Computed properties of Zn4Sn4AsP5Sb2 (P1)

This crystal was derived from Zn2Sn2As3Sb (C2) by replacing 83.3% of the As by P in an ordered pattern.

Structure relaxed by r2SCAN in the program VASP. Also run on that structure: the hybrid HSE06 (VASP). Relaxed separately: PBEsol (VASP).

Computing times, on virtual CPUs of a shared Intel Xeon server
Method | k-points | One run
r2SCAN (VASP) | 4×4×3 | 5.2 min on 16 CPUs
PBEsol (VASP) | 4×4×3 | 3.1 min on 8 CPUs
HSE06 (VASP) | 2×2×2 | 5.8 min on 16 CPUs
One run is the wall time to compute the 16-atom cell from scratch, at fixed geometry with those k-points, plus any analysis of its bands, orbitals and charges, which differs between methods.

Spin-orbit coupling is left out of the properties listed below, though the crystal holds Sb. The formation energy's elemental references include orthorhombic P.

The crystal is triclinic, P1 (No. 1), with a = 7.147 Å, b = 7.151 Å, c = 8.270 Å, α = 89.9°, β = 90.0°, γ = 70.6°. Its sites are Zn (0.768, 0.503, 0.362), (0.274, 0.986, 0.861), (0.228, 0.508, 0.624), (0.725, 0.006, 0.135); P (0.643, 0.357, 0.147), (0.143, 0.856, 0.641), (0.625, 0.876, 0.892), (0.122, 0.377, 0.390), (0.640, 0.861, 0.375); As (0.145, 0.355, 0.870); Sn (0.757, 0.497, 0.899), (0.261, 0.998, 0.396), (0.269, 0.476, 0.138), (0.767, 0.976, 0.634); Sb (0.615, 0.386, 0.615), (0.114, 0.885, 0.116).

At 0 K, the machine-learned potential SevenNet-0 finds no imaginary vibration at the zone centre.

Property | Method and value
Band gap (eV) | r2SCAN gives 0.57, HSE06 gives 0.97, PBEsol gives 0.19
Formation energy (eV/atom) | r2SCAN gives −0.196, PBEsol gives −0.109
Volume per atom (Å³) | r2SCAN gives 24.92, PBEsol gives 24.59
Harmonic-mean electron mass (m_e) | r2SCAN gives 0.062

In r2SCAN the gap is direct in this ordered cell; the valence edge is mainly P p and Sb p.